Relaxed structures: V5Ga2Si

One point defect at a time was put into V5Ga2Si: Si vacancy; Ga vacancy; Si-on-Ga antisite. The perfect cell has 32 atoms. Its lattice was held, and the atoms relaxed.

V5Ga2Si (Fmmm), relaxed in r2SCAN:
{"group": "Fmmm", "cell": {"a": 8.921, "b": 8.921, "c": 10.908}, "sites": [["Ga", "8g", 0.1353, 0, 0], ["Ga", "8h", 0, 0.1353, 0.5], ["Si", "8f", 0.25, 0.25, 0.25], ["V", "8e", 0.25, 0.25, 0], ["V", "16m", 0, 0.1645, 0.1596], ["V", "16n", 0.1646, 0, 0.3405]]}

V5Ga2Si (Fmmm), relaxed in PBEsol:
{"group": "Fmmm", "cell": {"a": 8.871, "b": 8.871, "c": 10.863}, "sites": [["Ga", "8g", 0.1358, 0, 0], ["Ga", "8h", 0, 0.1358, 0.5], ["Si", "8f", 0.25, 0.25, 0.25], ["V", "8e", 0.25, 0.25, 0], ["V", "16m", 0, 0.1643, 0.1596], ["V", "16n", 0.1642, 0, 0.3403]]}

A neutral Si vacancy in V5Ga2Si (Fmmm), 32-atom cell, relaxed in r2SCAN:
{"group": "C222", "cell": {"a": 8.921, "b": 10.908, "c": 8.921}, "sites": [["Ga", "4k", 0.25, 0.25, 0.6184], ["Ga", "4k", 0.25, 0.25, 0.8914], ["Ga", "8l", 0.1132, 0.2549, 0.2481], ["Si", "2a", 0, 0, 0], ["Si", "2c", 0, 0.5, 0.5], ["Si", "2d", 0, 0, 0.5], ["V", "4g", 0, 0.247, 0], ["V", "4h", 0, 0.2489, 0.5], ["V", "8l", 0.0838, 0.0911, 0.7509], ["V", "8l", 0.0903, 0.4153, 0.751], ["V", "8l", 0.2475, 0.0848, 0.09], ["V", "8l", 0.2475, 0.092, 0.4163]]}

A neutral Si vacancy in V5Ga2Si (Fmmm), 32-atom cell, relaxed in PBEsol:
{"group": "C222", "cell": {"a": 8.871, "b": 10.863, "c": 8.871}, "sites": [["Ga", "4k", 0.25, 0.25, 0.6183], ["Ga", "4k", 0.25, 0.25, 0.8921], ["Ga", "8l", 0.1128, 0.2548, 0.2481], ["Si", "2a", 0, 0, 0], ["Si", "2c", 0, 0.5, 0.5], ["Si", "2d", 0, 0, 0.5], ["V", "4g", 0, 0.2476, 0], ["V", "4h", 0, 0.2488, 0.5], ["V", "8l", 0.0839, 0.0911, 0.751], ["V", "8l", 0.0908, 0.4159, 0.7523], ["V", "8l", 0.2476, 0.0921, 0.4161], ["V", "8l", 0.2486, 0.084, 0.0903]]}

A neutral Ga vacancy in V5Ga2Si (Fmmm), 32-atom cell, relaxed in r2SCAN:
{"group": "Cmm2", "cell": {"a": 8.921, "b": 10.908, "c": 8.921}, "sites": [["Ga", "2a", 0, 0, 0.6185], ["Ga", "2a", 0, 0, 0.8959], ["Ga", "2b", 0, 0.5, 0.3584], ["Ga", "4d", 0.1356, 0.5, 0.7484], ["Ga", "4d", 0.1369, 0, 0.248], ["Si", "4c", 0.25, 0.25, 0.5016], ["Si", "4c", 0.25, 0.25, 0.9997], ["V", "4d", 0.2286, 0.5, 0.0066], ["V", "4d", 0.2467, 0.5, 0.4972], ["V", "4e", 0, 0.1582, 0.4167], ["V", "4e", 0, 0.1644, 0.0888], ["V", "4e", 0, 0.3432, 0.916], ["V", "4e", 0, 0.345, 0.5782], ["V", "8f", 0.1636, 0.336, 0.2495], ["V", "8f", 0.1647, 0.16, 0.7531]]}

A neutral Ga vacancy in V5Ga2Si (Fmmm), 32-atom cell, relaxed in PBEsol:
{"group": "Cmm2", "cell": {"a": 8.871, "b": 10.863, "c": 8.871}, "sites": [["Ga", "2a", 0, 0, 0.618], ["Ga", "2a", 0, 0, 0.8975], ["Ga", "2b", 0, 0.5, 0.3583], ["Ga", "4d", 0.1361, 0.5, 0.7484], ["Ga", "4d", 0.1374, 0, 0.2478], ["Si", "4c", 0.25, 0.25, 0.5016], ["Si", "4c", 0.25, 0.25, 0.9992], ["V", "4d", 0.2273, 0.5, 0.007], ["V", "4d", 0.2468, 0.5, 0.4971], ["V", "4e", 0, 0.1583, 0.4159], ["V", "4e", 0, 0.1653, 0.0899], ["V", "4e", 0, 0.3442, 0.9173], ["V", "4e", 0, 0.3452, 0.5782], ["V", "8f", 0.1633, 0.3356, 0.2491], ["V", "8f", 0.1641, 0.16, 0.7527]]}

A neutral Si-on-Ga antisite in V5Ga2Si (Fmmm), 32-atom cell, relaxed in r2SCAN:
{"group": "Cmm2", "cell": {"a": 8.921, "b": 10.908, "c": 8.921}, "sites": [["Ga", "2a", 0, 0, 0.6158], ["Ga", "2a", 0, 0, 0.887], ["Ga", "2b", 0, 0.5, 0.3871], ["Ga", "4d", 0.1342, 0, 0.2501], ["Ga", "4d", 0.1355, 0.5, 0.7498], ["Si", "2b", 0, 0.5, 0.1191], ["Si", "4c", 0.25, 0.25, 0.4968], ["Si", "4c", 0.25, 0.25, 0.9986], ["V", "4d", 0.2457, 0.5, 0.0027], ["V", "4d", 0.2493, 0, 0.4999], ["V", "4e", 0, 0.1589, 0.4153], ["V", "4e", 0, 0.1601, 0.0858], ["V", "4e", 0, 0.3396, 0.5865], ["V", "4e", 0, 0.3453, 0.9215], ["V", "8f", 0.1632, 0.3433, 0.2458], ["V", "8f", 0.1647, 0.1598, 0.7484]]}

A neutral Si-on-Ga antisite in V5Ga2Si (Fmmm), 32-atom cell, relaxed in PBEsol:
{"group": "Cmm2", "cell": {"a": 8.871, "b": 10.863, "c": 8.871}, "sites": [["Ga", "2a", 0, 0, 0.6154], ["Ga", "2a", 0, 0, 0.8875], ["Ga", "2b", 0, 0.5, 0.3877], ["Ga", "4d", 0.1347, 0, 0.25], ["Ga", "4d", 0.1361, 0.5, 0.7497], ["Si", "2b", 0, 0.5, 0.1184], ["Si", "4c", 0.25, 0.25, 0.4968], ["Si", "4c", 0.25, 0.25, 0.9989], ["V", "4d", 0.2458, 0.5, 0.0025], ["V", "4d", 0.2493, 0, 0.4998], ["V", "4e", 0, 0.1589, 0.4149], ["V", "4e", 0, 0.1602, 0.0862], ["V", "4e", 0, 0.3394, 0.5868], ["V", "4e", 0, 0.3451, 0.9207], ["V", "8f", 0.1629, 0.3433, 0.246], ["V", "8f", 0.1643, 0.16, 0.7486]]}
